Relaxed structures: CdHgSeTe

One point defect at a time was put into CdHgSeTe: Hg vacancy; F interstitial. The perfect cell has 36 atoms. Its lattice was held, and the atoms relaxed.

A neutral Hg vacancy in CdHgSeTe (P3m1), 36-atom cell, relaxed in r2SCAN:
{"group": "R3m", "cell": {"a": 13.515, "c": 22.088}, "sites": [["Cd", "9b", 0.2097, 0.1049, 0.9954], ["Cd", "9b", 0.2202, 0.4405, 0.9918], ["Cd", "9b", 0.2222, 0.4444, 0.3252], ["Hg", "3a", 0, 0, 0.5026], ["Hg", "3a", 0, 0, 0.8382], ["Hg", "18c", 0.0103, 0.3355, 0.8403], ["Se", "9b", 0.2143, 0.1072, 0.2066], ["Se", "9b", 0.2216, 0.4433, 0.2055], ["Se", "9b", 0.2218, 0.1109, 0.8751], ["Te", "3a", 0, 0, 0.0556], ["Te", "3a", 0, 0, 0.3736], ["Te", "3a", 0, 0, 0.7083], ["Te", "18c", 0, 0.3345, 0.3759]]}

A neutral Hg vacancy in CdHgSeTe (P3m1), 36-atom cell, relaxed in PBE:
{"group": "R3m", "cell": {"a": 13.665, "c": 22.323}, "sites": [["Cd", "9b", 0.2099, 0.1049, 0.9955], ["Cd", "9b", 0.22, 0.44, 0.9919], ["Cd", "9b", 0.2221, 0.4443, 0.3255], ["Hg", "3a", 0, 0, 0.5022], ["Hg", "3a", 0, 0, 0.8379], ["Hg", "18c", 0.0094, 0.335, 0.8401], ["Se", "9b", 0.2161, 0.1081, 0.2068], ["Se", "9b", 0.2215, 0.1108, 0.8753], ["Se", "9b", 0.2217, 0.4433, 0.2059], ["Te", "3a", 0, 0, 0.0548], ["Te", "3a", 0, 0, 0.3731], ["Te", "3a", 0, 0, 0.708], ["Te", "18c", 0.0012, 0.3334, 0.7091]]}

A neutral F interstitial in CdHgSeTe (P3m1), 36-atom cell, relaxed in r2SCAN:
{"group": "R3m", "cell": {"a": 13.515, "c": 22.088}, "sites": [["Cd", "9b", 0.0944, 0.1888, 0.4299], ["Cd", "9b", 0.1084, 0.2168, 0.7694], ["Cd", "9b", 0.1091, 0.2183, 0.0968], ["F", "3a", 0, 0, 0.3953], ["Hg", "9b", 0.2116, 0.1058, 0.2756], ["Hg", "9b", 0.2137, 0.1068, 0.6144], ["Hg", "9b", 0.2159, 0.108, 0.9381], ["Se", "9b", 0.1059, 0.553, 0.9784], ["Se", "9b", 0.1072, 0.5536, 0.3155], ["Se", "9b", 0.1081, 0.5541, 0.644], ["Te", "9b", 0.2159, 0.4317, 0.4779], ["Te", "9b", 0.2164, 0.4329, 0.1533], ["Te", "9b", 0.2218, 0.4436, 0.8132]]}

A neutral F interstitial in CdHgSeTe (P3m1), 36-atom cell, relaxed in PBE:
{"group": "R3m", "cell": {"a": 13.665, "c": 22.323}, "sites": [["Cd", "9b", 0.0952, 0.1905, 0.4305], ["Cd", "9b", 0.1083, 0.2167, 0.7694], ["Cd", "9b", 0.1093, 0.2186, 0.0971], ["F", "3a", 0, 0, 0.3969], ["Hg", "9b", 0.2145, 0.1073, 0.2751], ["Hg", "9b", 0.2168, 0.1084, 0.6141], ["Hg", "9b", 0.2184, 0.1092, 0.9385], ["Se", "9b", 0.1076, 0.5538, 0.9787], ["Se", "9b", 0.1086, 0.5543, 0.3155], ["Se", "9b", 0.1091, 0.5545, 0.6442], ["Te", "9b", 0.216, 0.4321, 0.4778], ["Te", "9b", 0.2165, 0.4329, 0.1527], ["Te", "9b", 0.2218, 0.4436, 0.8126]]}
